Relaxed structures: Mn3Fe3PtNi

In Mn3Fe3PtNi, one Mn atom in 12 (next to 4 Fe, 4 Mn and 4 Ni) was replaced by V or Cr. All runs used one cell of 32 atoms, in which the atoms and the lattice relaxed.

Mn3Fe3PtNi (P4mm), spin-polarized, relaxed in PBEsol (doubtful):
{"group": "P4mm", "cell": {"a": 3.541, "c": 7.111}, "sites": [["Fe", "1b", 0.5, 0.5, 0.4924], ["Fe", "2c", 0, 0.5, 0.7615], ["Mn", "1b", 0.5, 0.5, 0.0113], ["Mn", "2c", 0, 0.5, 0.2377], ["Ni", "1a", 0, 0, 0.0019], ["Pt", "1a", 0, 0, 0.4961]]}

V substituting for Mn (next to 4 Fe, 4 Mn and 4 Ni) in Mn3Fe3PtNi (P4mm), 1 in 12, spin-polarized, relaxed in PBEsol (doubtful):
{"group": "I4mm", "cell": {"a": 7.101, "c": 14.19}, "sites": [["Fe", "2a", 0, 0, 0.0071], ["Fe", "2a", 0, 0, 0.5042], ["Fe", "4b", 0, 0.5, 0.0037], ["Fe", "8d", 0, 0.2483, 0.8693], ["Fe", "8d", 0, 0.2531, 0.3695], ["Mn", "2a", 0, 0, 0.7433], ["Mn", "4b", 0, 0.5, 0.2447], ["Mn", "8d", 0, 0.2494, 0.6307], ["Mn", "8d", 0, 0.2593, 0.1303], ["Ni", "8c", 0.2472, 0.2472, 0.7489], ["Pt", "8c", 0.2498, 0.2498, 0.0018], ["V", "2a", 0, 0, 0.2464]]}

V substituting for Mn (next to 4 Fe, 4 Mn and 4 Ni) in Mn3Fe3PtNi (P4mm), 1 in 12, spin-polarized, relaxed in r2SCAN (doubtful):
{"group": "I4mm", "cell": {"a": 7.443, "c": 14.973}, "sites": [["Fe", "2a", 0, 0, 0.4911], ["Fe", "2a", 0, 0, 0.9965], ["Fe", "4b", 0, 0.5, 0.4939], ["Fe", "8d", 0, 0.2436, 0.87], ["Fe", "8d", 0, 0.2556, 0.3715], ["Mn", "2a", 0, 0, 0.7477], ["Mn", "4b", 0, 0.5, 0.2513], ["Mn", "8d", 0, 0.2498, 0.6272], ["Mn", "8d", 0, 0.2501, 0.1322], ["Ni", "8c", 0.2463, 0.2463, 0.7531], ["Pt", "8c", 0.248, 0.248, 0.9996], ["V", "2a", 0, 0, 0.2601]]}

Cr substituting for Mn (next to 4 Fe, 4 Mn and 4 Ni) in Mn3Fe3PtNi (P4mm), 1 in 12, spin-polarized, relaxed in PBEsol (doubtful):
{"group": "I4mm", "cell": {"a": 7.091, "c": 14.189}, "sites": [["Cr", "2a", 0, 0, 0.2452], ["Fe", "2a", 0, 0, 0.0041], ["Fe", "2a", 0, 0, 0.5045], ["Fe", "4b", 0, 0.5, 0.0034], ["Fe", "8d", 0, 0.2497, 0.8692], ["Fe", "8d", 0, 0.2502, 0.3689], ["Mn", "2a", 0, 0, 0.7446], ["Mn", "4b", 0, 0.5, 0.244], ["Mn", "8d", 0, 0.2467, 0.6309], ["Mn", "8d", 0, 0.2517, 0.1317], ["Ni", "8c", 0.2482, 0.2482, 0.7491], ["Pt", "8c", 0.2499, 0.2499, 0.0019]]}

Cr substituting for Mn (next to 4 Fe, 4 Mn and 4 Ni) in Mn3Fe3PtNi (P4mm), 1 in 12, spin-polarized, relaxed in r2SCAN (doubtful):
{"group": "I4mm", "cell": {"a": 7.385, "c": 15.205}, "sites": [["Cr", "2a", 0, 0, 0.2518], ["Fe", "2a", 0, 0, 0.496], ["Fe", "2a", 0, 0, 0.9961], ["Fe", "4b", 0, 0.5, 0.4958], ["Fe", "8d", 0, 0.2497, 0.8707], ["Fe", "8d", 0, 0.2501, 0.3705], ["Mn", "2a", 0, 0, 0.7506], ["Mn", "4b", 0, 0.5, 0.2507], ["Mn", "8d", 0, 0.2494, 0.1303], ["Mn", "8d", 0, 0.25, 0.6291], ["Ni", "8c", 0.248, 0.248, 0.7528], ["Pt", "8c", 0.2497, 0.2497, 0.9996]]}
